Computed properties of ZrSnSi2O8 (I-4)

ZrSnSi2O8 was derived from ZrSiO4 (I41/a) by making a 1 + 1 superlattice of Zr and Sn (001) planes.

We optimised the atoms and lattice with plane-wave r2SCAN in VASP, keeping the symmetry. We then ran the hybrid HSE06 (VASP) on the result. For comparison we relaxed it with PBEsol (VASP) and the machine-learned potential MACE-MPA-0+D3(BJ).

Computing times, on virtual CPUs of a shared Intel Xeon server
Method | k-points | One run
r2SCAN (VASP) | 6×6×6 | 3.6 min on 1 CPU
PBEsol (VASP) | 6×6×6 | 96 s on 1 CPU
SCAN (VASP) | 6×6×6 | 5.5 min on 1 CPU
MGGAC (VASP) | 6×6×6 | 3.5 min on 1 CPU
DD-RSH-CAM (VASP) | 3×3×3 | 3.8 min on 8 CPUs
HSE06 (VASP) | 3×3×3 | 2.7 min on 8 CPUs
HSE06+BSE (VASP) | 5×5×5 | 9.1 min on 16 CPUs
MACE-MPA-0+D3(BJ) | n/a | under 1 s on 1 CPU
One run is the wall time to compute the 12-atom cell from scratch, at fixed geometry with those k-points, plus any analysis of its bands, orbitals and charges, which differs between methods. One run of DD-RSH-CAM (VASP) leaves out the run for its permittivity. The time of a method with +BSE in its name includes its semilocal bands and screening, but not the run whose gap it borrows.

Optical values are for the mean permittivity over polarisations, from direct transitions, broadened by 0.1 eV or more, and lack excitons, local fields and phonons. They have a k-mesh of their own (10×10×10), which can leave them a few per cent off. For HSE06 they come from the transitions of r2SCAN, all moved by the difference between the direct gaps, which can jump by a few tenths of an eV where that gap changes its k-point or its bands. The onset of absorption is not the band gap. In tests on known crystals, it was typically 23% too low in PBEsol and 8% too low in r2SCAN, but 9% too high with the hybrid HSE06. In tests on transparent crystals, the index at 589 nm was typically 11% too high in PBEsol and 6% too high in r2SCAN, and 3 or 4% off with the hybrid HSE06. In tests on known crystals, the index and extinction at 193 nm were typically 0.1 off, and at times 0.6. A method whose gap is too narrow can find absorption in a crystal that is really transparent at that wavelength.

The crystal is tetragonal, I-4 (No. 82), with a = 4.705 Å, c = 10.649 Å. Its sites are O 8g (0.242, 0.338, 0.0767), 8g (0.338, 0.262, 0.3260); Si 2d (1/2, 0, 1/4), 2b (0, 0, 1/2); Sn 2c (0, 1/2, 1/4); Zr 2a (0, 0, 0). Zr has 8 O at 2.12 to 2.30 Å; Si has 4 O at 1.65 to 1.66 Å; Sn has 8 O at 2.11 to 2.30 Å.

Property | r2SCAN | HSE06 | PBEsol | MACE-MPA-0+D3(BJ)
Band gap (eV) | 3.72 | 4.82 | 2.97 | n/a
Formation energy (eV/atom) | −2.847 | n/a | −2.691 | −2.789
Volume per atom (Å³) | 9.82 | n/a | 9.80 | 10.04
Onset of strong absorption (10 per μm), in eV | 4.48 | 5.50 | 3.81 | n/a
Reflectance at 589 nm (%) | 11.8 | 10.4 | 14.3 | n/a
Refractive index at 589 nm | 2.05 | 1.95 | 2.22 | n/a
Extinction coefficient at 193 nm | 0.50 | 0.29 | 0.56 | n/a
Bulk modulus (GPa) | n/a | n/a | n/a | 221

In r2SCAN the gap is direct; the valence edge is mainly O p; the conduction edge is mainly Sn s and O s. The hybrid DD-RSH-CAM in the program VASP disagrees on the band gap, giving 6.04 eV. Excitons were added by the Bethe-Salpeter equation (HSE06+BSE, in VASP), on r2SCAN bands moved rigidly to the gap of HSE06. In tests, such excitons' binding energies lay 10 to 90% above those of published calculations. The ions are held still. In a polar crystal their screening weakens the real binding, at times severalfold if it is well under 1 eV. The equation's k-mesh and limited bands can put its refractive index 5% off, or 10% near the absorption edge. HSE06's gap is often 1 to 3 eV too narrow in a wide-gap crystal, and about 1 eV in a thin film, which puts the excitons too low by as much, and an index up to 15% too high. In HSE06+BSE, the lowest direct exciton's binding energy is 0.63 eV, the lowest bright exciton's energy is 4.19 eV, the onset of strong absorption is 4.10 eV and the mean refractive index at 589 nm is 2.06. The binding energy counts from the smallest direct gap, and that exciton is bright.

At 0 K, MACE-MPA-0+D3(BJ) finds no imaginary vibration in a supercell of 48 atoms.